Relaxed structures: CsRbAuP

One point defect at a time was put into CsRbAuP: Au-on-Cs antisite; Au vacancy. The perfect cell has 32 atoms. Its lattice was held, and the atoms relaxed.

CsRbAuP (Amm2), relaxed in r2SCAN:
{"group": "Amm2", "cell": {"a": 6.574, "b": 10.666, "c": 7.619}, "sites": [["Au", "4c", 0.2508, 0, 0.3561], ["Cs", "4d", 0, 0.1722, 0.9994], ["P", "2a", 0, 0, 0.5854], ["P", "2b", 0.5, 0, 0.126], ["Rb", "4e", 0.5, 0.1693, 0.7012]]}

CsRbAuP (Amm2), relaxed in PBEsol:
{"group": "Amm2", "cell": {"a": 6.408, "b": 10.516, "c": 7.572}, "sites": [["Au", "4c", 0.2495, 0, 0.3555], ["Cs", "4d", 0, 0.1722, 0.9986], ["P", "2a", 0, 0, 0.59], ["P", "2b", 0.5, 0, 0.1225], ["Rb", "4e", 0.5, 0.1701, 0.702]]}

A neutral Au-on-Cs antisite in CsRbAuP (Amm2), 32-atom cell, relaxed in r2SCAN:
32
Lattice="6.574 0 7.6186 6.574 0 -7.6186 0 10.6656 0" pbc="T T T"
Cs 6.574 8.744 -7.543
Cs 6.574 1.87 -7.43
Cs 6.574 4.205 -4.117
P 6.574 9.753 -3.935
Au 6.574 7.636 -2.691
Au 4.845 10.46 -2.437
Au 8.303 10.46 -2.437
Rb 3.207 3.54 -1.712
Rb 9.941 3.54 -1.712
Rb 3.323 7.29 -1.686
Rb 9.825 7.29 -1.686
P 6.574 5.707 -1.138
P 3.197 0.129 -0.749
P 9.951 0.129 -0.749
Cs 6.574 2.143 -0.117
Cs 6.574 9.032 0.349
Au 5.026 5.533 0.718
Au 8.122 5.533 0.718
Au 1.748 5.306 0.813
Au 11.4 5.306 0.813
Rb 3.368 1.498 2.386
Rb 9.78 1.498 2.386
Rb 2.918 8.469 2.392
Rb 10.23 8.469 2.392
P 3.484 5.067 2.456
P 9.664 5.067 2.456
P 6.574 0.075 3.319
Cs 6.574 3.575 3.643
Cs 6.574 7.211 3.722
Au 4.949 0.052 5.062
Au 8.199 0.052 5.062
P 6.574 5.342 6.787

A neutral Au-on-Cs antisite in CsRbAuP (Amm2), 32-atom cell, relaxed in PBEsol:
32
Lattice="6.408 0 7.5724 6.408 0 -7.5724 0 10.5165 0" pbc="T T T"
Cs 6.408 8.644 -7.494
Cs 6.408 1.873 -7.404
Cs 6.408 4.195 -4.085
P 6.408 9.633 -3.949
Au 6.408 7.556 -2.675
Au 4.717 10.314 -2.419
Au 8.099 10.314 -2.419
Rb 3.147 3.479 -1.719
Rb 9.669 3.479 -1.719
Rb 3.215 7.195 -1.66
Rb 9.601 7.195 -1.66
P 6.408 5.634 -1.142
P 3.105 0.131 -0.713
P 9.711 0.131 -0.713
Cs 6.408 2.108 -0.094
Cs 6.408 8.9 0.344
Au 4.902 5.451 0.73
Au 7.914 5.451 0.73
Au 1.703 5.222 0.799
Au 11.113 5.222 0.799
Rb 3.257 1.479 2.366
Rb 9.559 1.479 2.366
Rb 2.862 8.338 2.381
Rb 9.954 8.338 2.381
P 3.389 4.975 2.471
P 9.427 4.975 2.471
P 6.408 0.053 3.259
Cs 6.408 3.507 3.625
Cs 6.408 7.092 3.687
Au 4.831 0.048 5.029
Au 7.985 0.048 5.029
P 6.408 5.289 6.701

A neutral Au vacancy in CsRbAuP (Amm2), 32-atom cell, spin-polarized, relaxed in r2SCAN:
31
Lattice="6.574 0 7.6186 6.574 0 -7.6186 0 10.6656 0" pbc="T T T"
P 6.47 0 -4.595
Cs 6.582 3.473 -3.82
Cs 6.582 7.193 -3.82
Au 5 0 -2.762
Rb 3.305 3.525 -1.531
Rb 9.923 3.511 -1.489
Rb 3.305 7.141 -1.531
Rb 9.923 7.155 -1.489
P 3.281 0 -1.093
P 9.871 0 -0.756
P 6.598 5.333 -0.646
Cs 6.639 1.808 -0.054
Cs 6.639 8.858 -0.054
Cs 0.038 1.826 -0.008
Cs 0.038 8.84 -0.008
Au 1.66 5.333 1.09
Au 4.944 5.333 1.092
Au 8.243 5.333 1.1
Au 11.523 5.333 1.11
Rb 3.233 1.769 2.33
Rb 9.892 1.791 2.273
Rb 3.233 8.897 2.33
Rb 9.892 8.874 2.273
P 3.3 5.333 2.835
P 9.881 5.333 2.851
P 6.366 0 3.226
Cs 6.59 3.486 3.802
Cs 6.59 7.18 3.802
Au 8.145 0 4.84
Au 4.741 0 5.013
P 6.58 5.333 6.969

A neutral Au vacancy in CsRbAuP (Amm2), 32-atom cell, spin-polarized, relaxed in PBEsol:
31
Lattice="6.408 0 7.5724 6.408 0 -7.5724 0 10.5165 0" pbc="T T T"
P 6.304 0 -4.592
Cs 6.409 3.424 -3.791
Cs 6.409 7.093 -3.791
Au 4.873 0 -2.742
Rb 3.215 3.465 -1.53
Rb 9.668 3.452 -1.489
Rb 3.215 7.052 -1.53
Rb 9.668 7.065 -1.489
P 3.203 0 -1.043
P 9.633 0 -0.746
P 6.43 5.258 -0.68
Cs 0.041 1.8 0.01
Cs 6.463 1.783 -0.046
Cs 0.041 8.717 0.01
Cs 6.463 8.734 -0.046
Au 1.61 5.258 1.09
Au 4.826 5.258 1.088
Au 8.024 5.258 1.097
Au 11.239 5.258 1.105
Rb 9.633 1.773 2.243
Rb 9.633 8.744 2.243
Rb 3.155 1.753 2.315
Rb 3.155 8.763 2.315
P 3.217 5.258 2.846
P 9.63 5.258 2.858
P 6.226 0 3.164
Cs 6.422 3.436 3.79
Cs 6.422 7.08 3.79
Au 7.941 0 4.826
Au 4.653 0 4.978
P 6.415 5.258 6.892
